Computed properties of InScTe3 (Cc)

InScTe3 was derived from BiSbTe3 (Cc; itself made from Sb2Te3 by substitution) by replacing Bi by In, then replacing Sb by Sc.

How was it computed?
The geometry is from PBE (VASP, 450 eV cutoff) under symmetry constraints. Values from the machine-learned potential MACE-MPA-0 follow a separate relaxation.

Computing times, on virtual CPUs of a shared server
Method | k-points | One run
PBE (VASP) | 4×4×3 | 9.4 min on 1 CPU
MACE-MPA-0 | n/a | under 1 s on 1 CPU
One run is the wall time to compute the 10-atom cell from scratch, at fixed geometry with those k-points, plus any analysis of its bands, orbitals and charges, which differs between methods.

An atom moved by 1.1 Å as the cell relaxed, so its bonds may not be those that it was built with. The cell's proportions changed by 59% as it relaxed. Spin-orbit coupling is left out of the properties listed below, though the crystal holds Te. In PBE, the valence edge lies off the points of symmetry and was only roughly located, which at times puts the hole mass 10% or more off.

Where are the atoms?
data_InScTe3
_symmetry_space_group_name_H-M 'Cc'
_symmetry_Int_Tables_number 9
_cell_length_a 15.292
_cell_length_b 6.822
_cell_length_c 8.534
_cell_angle_alpha 90
_cell_angle_beta 123.18
_cell_angle_gamma 90
loop_
_atom_site_label
_atom_site_fract_x
_atom_site_fract_y
_atom_site_fract_z
Sc1 0.3323 0.065 0.2361
Te1 0.3225 0.4932 0.2135
Te2 0.1812 0.0215 0.3408
Te3 0.4787 0.0256 0.6332
In1 0.1852 0.6068 0.3265

Sc has 5 Te at 2.87 to 2.93 Å; In has 4 Te at 2.79 to 2.86 Å.

What does the calculation predict?
Property | PBE | MACE-MPA-0
Band gap (eV) | 1.11 | n/a
Formation energy (eV/atom) | −0.686 | −0.726
Volume per atom (Å³) | 37.26 | 37.71
Bulk modulus (GPa) | n/a | 15
Harmonic-mean hole mass (m_e) | 0.77 | n/a

In PBE the gap is indirect; the valence edge is mainly Te p; the conduction edge is mainly Sc d.

What is known of its stability?
At 0 K, MACE-MPA-0 finds no imaginary vibration in a supercell of 80 atoms.